Pb6GeSi5 (P3m1)

This crystal was modelled from Sn6GeSi5 (P3m1; itself made from Si by substitution) by replacing Sn by Pb.

We optimised the atoms and lattice with plane-wave r2SCAN in VASP, keeping the symmetry. We then ran the hybrid HSE06 (VASP) on the result. For comparison we relaxed it with PBEsol (VASP) and the machine-learned potential PET-MAD-S 1.6.

Computing times, on virtual CPUs of a shared Intel Xeon server
Method | k-points | One run
r2SCAN (VASP) | 9×9×2 | not given
r2SCAN (GPAW) | 9×9×2 | 4.7 min on 8 CPUs
PBEsol (VASP) | 9×9×2 | not given
SCAN (VASP) | 9×9×2 | not given
HSE06 (VASP) | 8×8×2 | not given
PET-MAD-S 1.6 | n/a | under 1 s on 1 CPU
One run is the wall time to compute the 12-atom cell from scratch, at fixed geometry with those k-points, plus any analysis of its bands, orbitals and charges, which differs between methods. HSE06 (VASP) takes its exact exchange from every second k-point along each axis.

A machine-learned potential finds that this structure, once disturbed, distorts and gains at least 22 meV per atom. HSE06 tends to make a metal's bands too wide and its moments too large, so a GGA is often nearer to measurement. The density of states is a broadened average over interpolated bands, and can be 20% or more from the value at the Fermi level itself.

Trigonal, P3m1 (No. 156), with a = 4.311 Å, c = 22.353 Å
Si 1a (0, 0, 0.0123), 1b (1/3, 2/3, 0.5511), 1b (1/3, 2/3, 0.6569), 1a (0, 0, 0.6874), 1a (0, 0, 0.7934)
Ge 1b (1/3, 2/3, 0.1787)
Pb 1a (0, 0, 0.1326), 1b (1/3, 2/3, 0.3002), 1a (0, 0, 0.3725), 1a (0, 0, 0.5088), 1b (1/3, 2/3, 0.8358), 1b (1/3, 2/3, 0.9702)

Property | r2SCAN | HSE06 | PBEsol | PET-MAD-S 1.6
Formation energy (eV/atom) | 0.367 | n/a | 0.409 | 0.362
Volume per atom (Å³) | 29.97 | n/a | 29.56 | 30.34
Bulk modulus (GPa) | n/a | n/a | n/a | 46
Density of states within 0.4 eV of E_F (states/eV per atom) | 0.28 | 0.21 | 0.35 | n/a

It has no band gap in r2SCAN. It has none in HSE06 either.

At 0 K, PET-MAD-S 1.6 finds no imaginary vibration in a supercell of 48 atoms. In r2SCAN it is unstable against its elements.